Relaxed structures: Pt3Ag2

One point defect at a time was put into Pt3Ag2: Ag vacancy (site 2 of 4); Ag vacancy (site 3 of 4); Pt vacancy (site 2 of 6). The perfect cell has 30 atoms. Its lattice was held, and the atoms relaxed.

Pt3Ag2 (P1), relaxed in r2SCAN:
30
Lattice="5.6989 4.8342 0.0141 2.5067 -2.0608 -6.7275 -6.4726 2.7814 -6.7371" pbc="T T T"
Ag -0.725 1.84 -11.407
Ag -3.152 0.666 -10.737
Pt 0.064 4.164 -10.053
Pt 4.957 4.162 -10.045
Pt -2.371 3.027 -9.386
Pt 2.522 3.025 -9.378
Ag -4.801 1.691 -8.725
Ag 0.091 1.688 -8.717
Pt -2.348 0.453 -8.013
Pt 2.544 0.451 -8.005
Pt -1.542 5.29 -8.007
Ag 0.055 -0.8 -7.35
Ag -4.031 4.04 -7.352
Ag 0.861 4.037 -7.344
Pt -1.582 2.776 -6.732
Pt 3.31 2.773 -6.724
Pt -4.019 1.543 -6.013
Pt 0.874 1.54 -6.005
Pt 5.767 1.537 -5.997
Pt -1.607 0.41 -5.345
Pt 3.285 0.407 -5.337
Pt -0.801 5.247 -5.339
Ag 0.854 -0.939 -4.678
Ag 1.661 3.898 -4.672
Ag -0.766 2.724 -4.001
Ag 4.127 2.721 -3.993
Pt 1.644 1.386 -3.324
Pt -0.791 0.249 -2.657
Ag 2.477 3.747 -1.981
Pt 5.696 4.832 0.012

Pt3Ag2 (P1), relaxed in PBEsol:
30
Lattice="5.6515 4.7902 0.0173 2.4863 -2.0472 -6.6729 -6.4237 2.7573 -6.6821" pbc="T T T"
Ag -0.725 1.822 -11.313
Ag -3.135 0.645 -10.648
Pt 0.061 4.129 -9.972
Pt 4.915 4.125 -9.963
Pt -2.354 2.985 -9.306
Pt 2.5 2.98 -9.297
Ag -4.768 1.68 -8.652
Ag 0.085 1.675 -8.643
Pt -2.334 0.452 -7.952
Pt 2.52 0.447 -7.943
Pt -1.536 5.247 -7.944
Ag 0.057 -0.791 -7.295
Ag -3.999 4.009 -7.295
Ag 0.855 4.004 -7.286
Pt 2.487 -2.04 -6.667
Pt -1.569 2.759 -6.667
Pt 3.284 2.755 -6.658
Pt -3.988 1.534 -5.966
Pt 0.866 1.529 -5.957
Pt 5.72 1.525 -5.948
Pt -1.594 0.39 -5.304
Pt 3.26 0.385 -5.295
Pt -0.796 5.185 -5.295
Ag 0.845 -0.93 -4.639
Ag 1.643 3.865 -4.631
Ag -0.767 2.688 -3.966
Ag 4.087 2.683 -3.957
Pt 1.631 1.377 -3.298
Pt -0.784 0.232 -2.633
Ag 2.453 3.717 -1.962

A neutral Ag vacancy (site 2 of 4) in Pt3Ag2 (P1), 30-atom cell, relaxed in r2SCAN:
29
Lattice="5.6989 4.8342 0.0141 2.5067 -2.0608 -6.7275 -6.4726 2.7814 -6.7371" pbc="T T T"
Ag -3.005 0.745 -10.777
Pt 0.037 4.094 -10.096
Pt 4.959 4.133 -10.058
Pt -2.373 3.074 -9.394
Pt 2.501 3.054 -9.404
Ag 0.046 1.674 -8.778
Ag -4.781 1.669 -8.736
Pt -2.346 0.448 -8.025
Pt 2.536 0.453 -8.006
Pt -1.547 5.291 -7.989
Ag 0.845 4.026 -7.357
Ag 5.755 4.016 -7.33
Ag -4.019 4.023 -7.245
Pt -1.595 2.777 -6.732
Pt 3.298 2.777 -6.732
Pt -0.761 7.607 -6.724
Pt -3.99 1.542 -6
Pt 0.861 1.533 -6.005
Pt 5.762 1.484 -5.949
Pt -1.6 0.417 -5.347
Pt 3.306 0.44 -5.319
Pt -0.815 5.265 -5.327
Ag 0.894 -0.962 -4.675
Ag 1.637 3.88 -4.67
Ag -0.853 2.767 -4.035
Ag 4.131 2.754 -3.991
Pt 1.631 1.381 -3.307
Pt -0.781 0.268 -2.661
Ag 2.475 3.728 -1.956

A neutral Ag vacancy (site 2 of 4) in Pt3Ag2 (P1), 30-atom cell, relaxed in PBEsol:
29
Lattice="5.6515 4.7902 0.0173 2.4863 -2.0472 -6.6729 -6.4237 2.7573 -6.6821" pbc="T T T"
Pt -3.923 0.713 -13.344
Ag -3.016 0.706 -10.68
Pt 0.041 4.07 -10.012
Pt 4.916 4.109 -9.976
Pt -2.349 3.015 -9.316
Pt 2.482 3.001 -9.317
Ag -4.751 1.665 -8.66
Ag 0.047 1.666 -8.7
Pt -2.33 0.452 -7.964
Pt 2.514 0.45 -7.945
Pt -1.539 5.248 -7.931
Ag 0.842 3.998 -7.297
Ag 5.71 3.985 -7.273
Ag -3.986 3.995 -7.204
Pt -1.581 2.767 -6.66
Pt 3.276 2.757 -6.663
Pt -3.962 1.541 -5.95
Pt 0.855 1.525 -5.957
Pt 5.715 1.474 -5.906
Pt -1.591 0.397 -5.306
Pt 3.28 0.404 -5.281
Pt -0.818 5.193 -5.287
Ag 0.874 -0.95 -4.636
Ag 1.622 3.853 -4.63
Ag -0.842 2.723 -3.992
Ag 4.089 2.705 -3.955
Pt 1.623 1.375 -3.287
Pt -0.776 0.246 -2.636
Ag 2.451 3.704 -1.942

A neutral Ag vacancy (site 3 of 4) in Pt3Ag2 (P1), 30-atom cell, relaxed in r2SCAN:
29
Lattice="5.6989 4.8342 0.0141 2.5067 -2.0608 -6.7275 -6.4726 2.7814 -6.7371" pbc="T T T"
Ag -0.738 1.834 -11.407
Ag -3.207 0.698 -10.669
Pt 0.057 4.172 -10.053
Pt 4.945 4.164 -10.035
Pt -2.376 3.034 -9.378
Pt 2.516 3.05 -9.379
Ag 0.105 1.7 -8.703
Pt 2.554 0.424 -7.998
Pt -2.368 0.504 -8.009
Pt -1.506 5.323 -8.045
Ag -4.033 3.976 -7.386
Ag 0.87 4.122 -7.386
Ag 5.751 4.028 -7.325
Pt -0.733 7.571 -6.77
Pt -1.57 2.795 -6.733
Pt 3.296 2.77 -6.739
Pt 0.876 1.54 -5.995
Pt 5.773 1.525 -6.013
Pt -4.028 1.557 -6.025
Pt -1.609 0.42 -5.34
Pt 3.285 0.393 -5.334
Pt -0.796 5.259 -5.347
Ag 1.653 3.896 -4.682
Ag 6.561 3.873 -4.618
Ag -0.761 2.721 -3.986
Ag 4.118 2.719 -4.012
Pt 1.647 1.308 -3.299
Pt -0.77 0.232 -2.642
Ag 2.47 3.727 -1.99

A neutral Ag vacancy (site 3 of 4) in Pt3Ag2 (P1), 30-atom cell, relaxed in PBEsol:
29
Lattice="5.6515 4.7902 0.0173 2.4863 -2.0472 -6.6729 -6.4237 2.7573 -6.6821" pbc="T T T"
Ag -0.736 1.818 -11.312
Ag -3.185 0.673 -10.587
Pt 0.054 4.14 -9.969
Pt 4.904 4.127 -9.955
Pt -2.364 2.987 -9.299
Pt 2.493 3.001 -9.297
Ag 0.095 1.686 -8.632
Pt -2.355 0.498 -7.95
Pt -1.5 5.277 -7.976
Pt 2.529 0.426 -7.94
Ag 0.055 -0.796 -7.285
Ag -4.001 3.95 -7.328
Ag 0.862 4.083 -7.325
Pt -1.559 2.777 -6.669
Pt 3.273 2.755 -6.67
Pt -0.732 7.52 -6.696
Pt -3.997 1.547 -5.979
Pt 5.725 1.514 -5.961
Pt 0.867 1.53 -5.948
Pt -1.596 0.398 -5.3
Pt 3.259 0.371 -5.294
Pt -0.791 5.198 -5.303
Ag 6.504 3.841 -4.578
Ag 1.635 3.862 -4.638
Ag -0.763 2.685 -3.954
Ag 4.079 2.679 -3.971
Pt 1.635 1.306 -3.275
Pt -0.761 0.216 -2.618
Ag 2.449 3.7 -1.968

A neutral Pt vacancy (site 2 of 6) in Pt3Ag2 (P1), 30-atom cell, relaxed in r2SCAN:
29
Lattice="5.6989 4.8342 0.0141 2.5067 -2.0608 -6.7275 -6.4726 2.7814 -6.7371" pbc="T T T"
Ag -0.734 1.804 -11.444
Ag -3.178 0.66 -10.741
Pt 0.092 4.073 -10.112
Pt 4.933 4.146 -10.048
Pt -2.332 3.017 -9.376
Pt 2.513 3.026 -9.356
Ag 0.086 1.657 -8.715
Ag 0.776 6.486 -8.71
Pt -2.389 0.452 -8.01
Pt 2.584 0.456 -7.986
Ag -3.957 4.056 -7.365
Ag 0.736 4.056 -7.395
Ag 0.055 -0.784 -7.34
Pt -1.592 2.729 -6.731
Pt 3.31 2.788 -6.725
Pt 8.186 2.769 -6.717
Pt 0.886 1.556 -6.001
Pt 5.77 1.57 -5.981
Pt 1.633 6.358 -6.031
Pt -0.826 5.24 -5.442
Pt -1.616 0.39 -5.317
Pt 3.321 0.452 -5.311
Ag 0.867 -0.91 -4.663
Ag 1.668 3.891 -4.673
Ag -0.754 2.753 -4.019
Ag 4.19 2.73 -3.893
Pt 1.701 1.395 -3.287
Pt -0.788 0.333 -2.666
Ag 2.56 3.746 -1.943

A neutral Pt vacancy (site 2 of 6) in Pt3Ag2 (P1), 30-atom cell, relaxed in PBEsol:
29
Lattice="5.6515 4.7902 0.0173 2.4863 -2.0472 -6.6729 -6.4237 2.7573 -6.6821" pbc="T T T"
Ag -0.731 1.795 -11.344
Ag -3.157 0.64 -10.65
Pt 0.082 4.056 -10.02
Pt 4.895 4.113 -9.965
Pt -2.323 2.977 -9.297
Pt 2.491 2.981 -9.281
Ag 0.079 1.651 -8.642
Ag 0.775 6.437 -8.632
Pt -2.37 0.453 -7.948
Pt 2.558 0.451 -7.928
Ag 0.059 -0.778 -7.286
Ag -3.929 4.024 -7.308
Ag 0.744 4.024 -7.33
Pt -1.576 2.724 -6.665
Pt 8.126 2.747 -6.65
Pt 3.284 2.769 -6.66
Pt 0.876 1.542 -5.953
Pt 1.623 6.309 -5.974
Pt 5.726 1.551 -5.939
Pt -0.821 5.179 -5.387
Pt -1.603 0.372 -5.282
Pt 3.289 0.42 -5.277
Ag 0.854 -0.908 -4.624
Ag 1.647 3.859 -4.631
Ag -0.758 2.711 -3.979
Ag 4.143 2.688 -3.87
Pt 1.682 1.384 -3.269
Pt -0.782 0.301 -2.638
Ag 2.528 3.716 -1.93
